Relaxed structures: Sc2C

Biaxial strain was applied to Sc2C in the (0001) plane. Positive strain is tensile. The atoms and the rest of the lattice relaxed, so that the only stress is the imposed one.

Sc2C (P-3m1), relaxed in r2SCAN (our DFT code):
{"group": "P-3m1", "cell": {"a": 3.323, "c": 5.661}, "sites": [["C", "1a", 0, 0, 0], ["Sc", "2d", "1/3", "2/3", 0.2173]]}

Sc2C (P-3m1), relaxed in rVV10 (our DFT code):
{"group": "P-3m1", "cell": {"a": 3.329, "c": 5.629}, "sites": [["C", "1a", 0, 0, 0], ["Sc", "2d", "1/3", "2/3", 0.2203]]}

Sc2C (P-3m1), relaxed in OFR2 (VASP):
{"group": "P-3m1", "cell": {"a": 3.311, "c": 5.61}, "sites": [["C", "1a", 0, 0, 0], ["Sc", "2d", "1/3", "2/3", 0.2193]]}

Sc2C (P-3m1), relaxed in r2SCAN+rVV10 (our DFT code):
{"group": "P-3m1", "cell": {"a": 3.315, "c": 5.64}, "sites": [["C", "1a", 0, 0, 0], ["Sc", "2d", "1/3", "2/3", 0.2184]]}

Sc2C (P-3m1), relaxed in HSEsol (our DFT code):
{"group": "P-3m1", "cell": {"a": 3.294, "c": 5.614}, "sites": [["C", "1a", 0, 0, 0], ["Sc", "2d", "1/3", "2/3", 0.2181]]}

Sc2C (P-3m1), relaxed in HSE06 (our DFT code):
{"group": "P-3m1", "cell": {"a": 3.319, "c": 5.647}, "sites": [["C", "1a", 0, 0, 0], ["Sc", "2d", "1/3", "2/3", 0.2178]]}

Sc2C (P-3m1), -0.75% biaxial strain in the (0001) plane, relaxed in r2SCAN (our DFT code):
{"group": "P-3m1", "cell": {"a": 3.298, "c": 5.669}, "sites": [["C", "1a", 0, 0, 0], ["Sc", "2d", "1/3", "2/3", 0.2179]]}

Sc2C (P-3m1), -0.75% biaxial strain in the (0001) plane, relaxed in PBEsol (GPAW):
{"group": "P-3m1", "cell": {"a": 3.262, "c": 5.625}, "sites": [["C", "1a", 0, 0, 0], ["Sc", "2d", "1/3", "2/3", 0.2183]]}

Sc2C (P-3m1), -0.75% biaxial strain in the (0001) plane, relaxed in rVV10 (our DFT code):
{"group": "P-3m1", "cell": {"a": 3.305, "c": 5.639}, "sites": [["C", "1a", 0, 0, 0], ["Sc", "2d", "1/3", "2/3", 0.2209]]}

Sc2C (P-3m1), -0.75% biaxial strain in the (0001) plane, relaxed in OFR2 (VASP):
{"group": "P-3m1", "cell": {"a": 3.286, "c": 5.62}, "sites": [["C", "1a", 0, 0, 0], ["Sc", "2d", "1/3", "2/3", 0.22]]}

Sc2C (P-3m1), -0.75% biaxial strain in the (0001) plane, relaxed in r2SCAN+rVV10 (our DFT code):
{"group": "P-3m1", "cell": {"a": 3.29, "c": 5.648}, "sites": [["C", "1a", 0, 0, 0], ["Sc", "2d", "1/3", "2/3", 0.219]]}

Sc2C (P-3m1), -0.75% biaxial strain in the (0001) plane, relaxed in HSEsol (our DFT code):
{"group": "P-3m1", "cell": {"a": 3.269, "c": 5.62}, "sites": [["C", "1a", 0, 0, 0], ["Sc", "2d", "1/3", "2/3", 0.2187]]}

Sc2C (P-3m1), -0.75% biaxial strain in the (0001) plane, relaxed in HSE06 (our DFT code):
{"group": "P-3m1", "cell": {"a": 3.294, "c": 5.653}, "sites": [["C", "1a", 0, 0, 0], ["Sc", "2d", "1/3", "2/3", 0.2184]]}

Sc2C (P-3m1), -0.75% biaxial strain in the (0001) plane, relaxed in LDA (SIESTA):
{"group": "P-3m1", "cell": {"a": 3.232, "c": 5.569}, "sites": [["C", "1a", 0, 0, 0], ["Sc", "2d", "1/3", "2/3", 0.2189]]}

Sc2C (P-3m1), -1.5% biaxial strain in the (0001) plane, relaxed in r2SCAN (our DFT code):
{"group": "P-3m1", "cell": {"a": 3.273, "c": 5.677}, "sites": [["C", "1a", 0, 0, 0], ["Sc", "2d", "1/3", "2/3", 0.2186]]}

Sc2C (P-3m1), -1.5% biaxial strain in the (0001) plane, relaxed in PBEsol (GPAW):
{"group": "P-3m1", "cell": {"a": 3.237, "c": 5.635}, "sites": [["C", "1a", 0, 0, 0], ["Sc", "2d", "1/3", "2/3", 0.2189]]}

Sc2C (P-3m1), -1.5% biaxial strain in the (0001) plane, relaxed in rVV10 (our DFT code):
{"group": "P-3m1", "cell": {"a": 3.28, "c": 5.649}, "sites": [["C", "1a", 0, 0, 0], ["Sc", "2d", "1/3", "2/3", 0.2215]]}

Sc2C (P-3m1), -1.5% biaxial strain in the (0001) plane, relaxed in OFR2 (VASP):
{"group": "P-3m1", "cell": {"a": 3.261, "c": 5.629}, "sites": [["C", "1a", 0, 0, 0], ["Sc", "2d", "1/3", "2/3", 0.2206]]}

Sc2C (P-3m1), -1.5% biaxial strain in the (0001) plane, relaxed in r2SCAN+rVV10 (our DFT code):
{"group": "P-3m1", "cell": {"a": 3.265, "c": 5.656}, "sites": [["C", "1a", 0, 0, 0], ["Sc", "2d", "1/3", "2/3", 0.2196]]}

Sc2C (P-3m1), -1.5% biaxial strain in the (0001) plane, relaxed in HSEsol (our DFT code):
{"group": "P-3m1", "cell": {"a": 3.245, "c": 5.627}, "sites": [["C", "1a", 0, 0, 0], ["Sc", "2d", "1/3", "2/3", 0.2194]]}

Sc2C (P-3m1), -1.5% biaxial strain in the (0001) plane, relaxed in HSE06 (our DFT code):
{"group": "P-3m1", "cell": {"a": 3.269, "c": 5.66}, "sites": [["C", "1a", 0, 0, 0], ["Sc", "2d", "1/3", "2/3", 0.219]]}

Sc2C (P-3m1), -1.5% biaxial strain in the (0001) plane, relaxed in LDA (SIESTA):
{"group": "P-3m1", "cell": {"a": 3.208, "c": 5.581}, "sites": [["C", "1a", 0, 0, 0], ["Sc", "2d", "1/3", "2/3", 0.2195]]}

Sc2C (P-3m1), -2.25% biaxial strain in the (0001) plane, relaxed in r2SCAN (our DFT code):
{"group": "P-3m1", "cell": {"a": 3.248, "c": 5.684}, "sites": [["C", "1a", 0, 0, 0], ["Sc", "2d", "1/3", "2/3", 0.2192]]}

Sc2C (P-3m1), -2.25% biaxial strain in the (0001) plane, relaxed in PBEsol (GPAW):
{"group": "P-3m1", "cell": {"a": 3.213, "c": 5.645}, "sites": [["C", "1a", 0, 0, 0], ["Sc", "2d", "1/3", "2/3", 0.2196]]}

Sc2C (P-3m1), -2.25% biaxial strain in the (0001) plane, relaxed in rVV10 (our DFT code):
{"group": "P-3m1", "cell": {"a": 3.255, "c": 5.658}, "sites": [["C", "1a", 0, 0, 0], ["Sc", "2d", "1/3", "2/3", 0.2221]]}

Sc2C (P-3m1), -2.25% biaxial strain in the (0001) plane, relaxed in OFR2 (VASP):
{"group": "P-3m1", "cell": {"a": 3.236, "c": 5.638}, "sites": [["C", "1a", 0, 0, 0], ["Sc", "2d", "1/3", "2/3", 0.2212]]}

Sc2C (P-3m1), -2.25% biaxial strain in the (0001) plane, relaxed in r2SCAN+rVV10 (our DFT code):
{"group": "P-3m1", "cell": {"a": 3.24, "c": 5.663}, "sites": [["C", "1a", 0, 0, 0], ["Sc", "2d", "1/3", "2/3", 0.2202]]}

Sc2C (P-3m1), -2.25% biaxial strain in the (0001) plane, relaxed in HSEsol (our DFT code):
{"group": "P-3m1", "cell": {"a": 3.22, "c": 5.633}, "sites": [["C", "1a", 0, 0, 0], ["Sc", "2d", "1/3", "2/3", 0.22]]}

Sc2C (P-3m1), -2.25% biaxial strain in the (0001) plane, relaxed in HSE06 (our DFT code):
{"group": "P-3m1", "cell": {"a": 3.244, "c": 5.666}, "sites": [["C", "1a", 0, 0, 0], ["Sc", "2d", "1/3", "2/3", 0.2196]]}

Sc2C (P-3m1), -2.25% biaxial strain in the (0001) plane, relaxed in LDA (SIESTA):
{"group": "P-3m1", "cell": {"a": 3.183, "c": 5.592}, "sites": [["C", "1a", 0, 0, 0], ["Sc", "2d", "1/3", "2/3", 0.2201]]}

Sc2C (P-3m1), -2.25% biaxial strain in the (0001) plane, other dimensions held, relaxed in r2SCAN (our DFT code):
{"group": "P-3m1", "cell": {"a": 3.248, "c": 5.661}, "sites": [["C", "1a", 0, 0, 0], ["Sc", "2d", "1/3", "2/3", 0.2198]]}

Sc2C (P-3m1), -2.25% biaxial strain in the (0001) plane, other dimensions held, relaxed in PBEsol (GPAW):
{"group": "P-3m1", "cell": {"a": 3.213, "c": 5.614}, "sites": [["C", "1a", 0, 0, 0], ["Sc", "2d", "1/3", "2/3", 0.2205]]}

Sc2C (P-3m1), -2.25% biaxial strain in the (0001) plane, other dimensions held, relaxed in rVV10 (our DFT code):
{"group": "P-3m1", "cell": {"a": 3.255, "c": 5.629}, "sites": [["C", "1a", 0, 0, 0], ["Sc", "2d", "1/3", "2/3", 0.2229]]}

Sc2C (P-3m1), -2.25% biaxial strain in the (0001) plane, other dimensions held, relaxed in OFR2 (VASP):
{"group": "P-3m1", "cell": {"a": 3.236, "c": 5.61}, "sites": [["C", "1a", 0, 0, 0], ["Sc", "2d", "1/3", "2/3", 0.2219]]}

Sc2C (P-3m1), -2.25% biaxial strain in the (0001) plane, other dimensions held, relaxed in r2SCAN+rVV10 (our DFT code):
{"group": "P-3m1", "cell": {"a": 3.24, "c": 5.64}, "sites": [["C", "1a", 0, 0, 0], ["Sc", "2d", "1/3", "2/3", 0.2209]]}

Sc2C (P-3m1), -2.25% biaxial strain in the (0001) plane, other dimensions held, relaxed in HSEsol (our DFT code):
{"group": "P-3m1", "cell": {"a": 3.22, "c": 5.615}, "sites": [["C", "1a", 0, 0, 0], ["Sc", "2d", "1/3", "2/3", 0.2205]]}

Sc2C (P-3m1), -2.25% biaxial strain in the (0001) plane, other dimensions held, relaxed in HSE06 (our DFT code):
{"group": "P-3m1", "cell": {"a": 3.244, "c": 5.647}, "sites": [["C", "1a", 0, 0, 0], ["Sc", "2d", "1/3", "2/3", 0.2202]]}

Sc2C (P-3m1), -2.25% biaxial strain in the (0001) plane, other dimensions held, relaxed in LDA (SIESTA):
{"group": "P-3m1", "cell": {"a": 3.183, "c": 5.558}, "sites": [["C", "1a", 0, 0, 0], ["Sc", "2d", "1/3", "2/3", 0.2211]]}
